Relaxed structures: Sc5Ge3

Biaxial strain was applied to Sc5Ge3 in the (0001) plane. Positive strain is tensile. The atoms and the rest of the lattice relaxed, so that the only stress is the imposed one.

Sc5Ge3 (P63/mcm), relaxed in r2SCAN:
{"group": "P6_3/mcm", "cell": {"a": 7.936, "c": 5.902}, "sites": [["Ge", "6g", 0, 0.393, 0.75], ["Sc", "4d", "1/3", "2/3", 0], ["Sc", "6g", 0, 0.2412, 0.25]]}

Sc5Ge3 (P63/mcm), relaxed in PBEsol:
{"group": "P6_3/mcm", "cell": {"a": 7.877, "c": 5.82}, "sites": [["Ge", "6g", 0, 0.3943, 0.75], ["Sc", "4d", "1/3", "2/3", 0], ["Sc", "6g", 0, 0.2406, 0.25]]}

Sc5Ge3 (P63/mcm), relaxed in r2SCAN+SOC:
{"group": "P6_3/mcm", "cell": {"a": 7.936, "c": 5.902}, "sites": [["Ge", "6g", 0, 0.393, 0.75], ["Sc", "4d", "1/3", "2/3", 0], ["Sc", "6g", 0, 0.2413, 0.25]]}

Sc5Ge3 (P63/mcm), relaxed in HSE06:
{"group": "P6_3/mcm", "cell": {"a": 7.931, "c": 5.896}, "sites": [["Ge", "6g", 0, 0.3937, 0.75], ["Sc", "4d", "1/3", "2/3", 0], ["Sc", "6g", 0, 0.2403, 0.25]]}

Sc5Ge3 (P63/mcm), -3% biaxial strain in the (0001) plane, relaxed in r2SCAN:
{"group": "P6_3/mcm", "cell": {"a": 7.698, "c": 5.995}, "sites": [["Ge", "6g", 0, 0.3965, 0.75], ["Sc", "4d", "1/3", "2/3", 0], ["Sc", "6g", 0, 0.2393, 0.25]]}

Sc5Ge3 (P63/mcm), -3% biaxial strain in the (0001) plane, relaxed in PBEsol:
{"group": "P6_3/mcm", "cell": {"a": 7.641, "c": 5.911}, "sites": [["Ge", "6g", 0, 0.3977, 0.75], ["Sc", "4d", "1/3", "2/3", 0], ["Sc", "6g", 0, 0.2384, 0.25]]}

Sc5Ge3 (P63/mcm), -3% biaxial strain in the (0001) plane, relaxed in r2SCAN+SOC:
{"group": "P6_3/mcm", "cell": {"a": 7.698, "c": 5.996}, "sites": [["Ge", "6g", 0, 0.3965, 0.75], ["Sc", "4d", "1/3", "2/3", 0], ["Sc", "6g", 0, 0.2393, 0.25]]}

Sc5Ge3 (P63/mcm), -3% biaxial strain in the (0001) plane, relaxed in HSE06:
{"group": "P6_3/mcm", "cell": {"a": 7.693, "c": 5.982}, "sites": [["Ge", "6g", 0, 0.397, 0.75], ["Sc", "4d", "1/3", "2/3", 0], ["Sc", "6g", 0, 0.2387, 0.25]]}

Sc5Ge3 (P63/mcm), -1.5% biaxial strain in the (0001) plane, relaxed in r2SCAN:
{"group": "P6_3/mcm", "cell": {"a": 7.817, "c": 5.946}, "sites": [["Ge", "6g", 0, 0.3947, 0.75], ["Sc", "4d", "1/3", "2/3", 0], ["Sc", "6g", 0, 0.2403, 0.25]]}

Sc5Ge3 (P63/mcm), -1.5% biaxial strain in the (0001) plane, relaxed in PBEsol:
{"group": "P6_3/mcm", "cell": {"a": 7.759, "c": 5.863}, "sites": [["Ge", "6g", 0, 0.3959, 0.75], ["Sc", "4d", "1/3", "2/3", 0], ["Sc", "6g", 0, 0.2396, 0.25]]}

Sc5Ge3 (P63/mcm), -1.5% biaxial strain in the (0001) plane, relaxed in r2SCAN+SOC:
{"group": "P6_3/mcm", "cell": {"a": 7.817, "c": 5.946}, "sites": [["Ge", "6g", 0, 0.3947, 0.75], ["Sc", "4d", "1/3", "2/3", 0], ["Sc", "6g", 0, 0.2403, 0.25]]}

Sc5Ge3 (P63/mcm), -1.5% biaxial strain in the (0001) plane, relaxed in HSE06:
{"group": "P6_3/mcm", "cell": {"a": 7.812, "c": 5.937}, "sites": [["Ge", "6g", 0, 0.3953, 0.75], ["Sc", "4d", "1/3", "2/3", 0], ["Sc", "6g", 0, 0.2396, 0.25]]}

Sc5Ge3 (P63/mcm), +1.5% biaxial strain in the (0001) plane, relaxed in r2SCAN:
{"group": "P6_3/mcm", "cell": {"a": 8.055, "c": 5.862}, "sites": [["Ge", "6g", 0, 0.3913, 0.75], ["Sc", "4d", "1/3", "2/3", 0], ["Sc", "6g", 0, 0.242, 0.25]]}

Sc5Ge3 (P63/mcm), +1.5% biaxial strain in the (0001) plane, relaxed in PBEsol:
{"group": "P6_3/mcm", "cell": {"a": 7.996, "c": 5.781}, "sites": [["Ge", "6g", 0, 0.3927, 0.75], ["Sc", "4d", "1/3", "2/3", 0], ["Sc", "6g", 0, 0.2416, 0.25]]}

Sc5Ge3 (P63/mcm), +1.5% biaxial strain in the (0001) plane, relaxed in r2SCAN+SOC:
{"group": "P6_3/mcm", "cell": {"a": 8.055, "c": 5.863}, "sites": [["Ge", "6g", 0, 0.3913, 0.75], ["Sc", "4d", "1/3", "2/3", 0], ["Sc", "6g", 0, 0.2421, 0.25]]}

Sc5Ge3 (P63/mcm), +1.5% biaxial strain in the (0001) plane, relaxed in HSE06:
{"group": "P6_3/mcm", "cell": {"a": 8.05, "c": 5.86}, "sites": [["Ge", "6g", 0, 0.3922, 0.75], ["Sc", "4d", "1/3", "2/3", 0], ["Sc", "6g", 0, 0.241, 0.25]]}

Sc5Ge3 (P63/mcm), +3% biaxial strain in the (0001) plane, relaxed in r2SCAN:
{"group": "P6_3/mcm", "cell": {"a": 8.174, "c": 5.826}, "sites": [["Ge", "6g", 0, 0.3897, 0.75], ["Sc", "4d", "1/3", "2/3", 0], ["Sc", "6g", 0, 0.2428, 0.25]]}

Sc5Ge3 (P63/mcm), +3% biaxial strain in the (0001) plane, relaxed in PBEsol:
{"group": "P6_3/mcm", "cell": {"a": 8.114, "c": 5.745}, "sites": [["Ge", "6g", 0, 0.3911, 0.75], ["Sc", "4d", "1/3", "2/3", 0], ["Sc", "6g", 0, 0.2427, 0.25]]}

Sc5Ge3 (P63/mcm), +3% biaxial strain in the (0001) plane, relaxed in r2SCAN+SOC:
{"group": "P6_3/mcm", "cell": {"a": 8.174, "c": 5.826}, "sites": [["Ge", "6g", 0, 0.3896, 0.75], ["Sc", "4d", "1/3", "2/3", 0], ["Sc", "6g", 0, 0.2429, 0.25]]}

Sc5Ge3 (P63/mcm), +3% biaxial strain in the (0001) plane, relaxed in HSE06:
{"group": "P6_3/mcm", "cell": {"a": 8.169, "c": 5.827}, "sites": [["Ge", "6g", 0, 0.3907, 0.75], ["Sc", "4d", "1/3", "2/3", 0], ["Sc", "6g", 0, 0.2415, 0.25]]}

Sc5Ge3 (P63/mcm), +3% biaxial strain in the (0001) plane, other dimensions held, relaxed in r2SCAN:
{"group": "P6_3/mcm", "cell": {"a": 8.174, "c": 5.903}, "sites": [["Ge", "6g", 0, 0.3901, 0.75], ["Sc", "4d", "1/3", "2/3", 0], ["Sc", "6g", 0, 0.2429, 0.25]]}

Sc5Ge3 (P63/mcm), +3% biaxial strain in the (0001) plane, other dimensions held, relaxed in PBEsol:
{"group": "P6_3/mcm", "cell": {"a": 8.114, "c": 5.82}, "sites": [["Ge", "6g", 0, 0.3915, 0.75], ["Sc", "4d", "1/3", "2/3", 0], ["Sc", "6g", 0, 0.2428, 0.25]]}

Sc5Ge3 (P63/mcm), +3% biaxial strain in the (0001) plane, other dimensions held, relaxed in r2SCAN+SOC:
{"group": "P6_3/mcm", "cell": {"a": 8.174, "c": 5.902}, "sites": [["Ge", "6g", 0, 0.3901, 0.75], ["Sc", "4d", "1/3", "2/3", 0], ["Sc", "6g", 0, 0.2431, 0.25]]}

Sc5Ge3 (P63/mcm), +3% biaxial strain in the (0001) plane, other dimensions held, relaxed in HSE06:
{"group": "P6_3/mcm", "cell": {"a": 8.169, "c": 5.896}, "sites": [["Ge", "6g", 0, 0.391, 0.75], ["Sc", "4d", "1/3", "2/3", 0], ["Sc", "6g", 0, 0.2416, 0.25]]}
